Relaxed structures: SnGe3

Shear strain was applied to SnGe3 between [1-100] and [11-20]. The strain is the decrease of the right angle between them, in hundredths of a radian. Only the atoms relaxed in the strained cells.

SnGe3 (P3m1), +1.5% shear strain between [1-100] and [11-20], relaxed in PBEsol:
8
Lattice="3.6227 2.1096 0 -3.5915 2.0555 0 0 0 13.6791" pbc="T T T"
Ge 0 0.004 1.184
Ge -1.188 2.088 1.942
Sn -1.187 2.077 4.604
Ge 0.03 4.152 5.575
Sn 0.002 0.011 8.196
Ge 1.218 2.085 9.168
Ge 1.218 2.08 11.643
Ge 0.031 4.164 12.404

SnGe3 (P3m1), +3% shear strain between [1-100] and [11-20], relaxed in PBEsol:
8
Lattice="3.6383 2.1367 0 -3.5759 2.0284 0 0 0 13.6791" pbc="T T T"
Ge -0.001 0.008 1.184
Ge -1.172 2.093 1.941
Sn -1.169 2.083 4.603
Ge 0.064 4.153 5.576
Sn 0 0.009 8.195
Ge 1.232 2.078 9.17
Ge 1.233 2.076 11.644
Ge 0.062 4.162 12.404

SnGe3 (P3m1), +4.5% shear strain between [1-100] and [11-20], relaxed in PBEsol:
8
Lattice="3.654 2.1637 0 -3.5602 2.0014 0 0 0 13.6791" pbc="T T T"
Ge -0.001 0.013 1.184
Ge -1.158 2.098 1.941
Sn -1.153 2.085 4.603
Ge 0.096 4.15 5.576
Sn 0 0.008 8.196
Ge 1.249 2.072 9.169
Ge 1.25 2.074 11.644
Ge 0.094 4.16 12.404
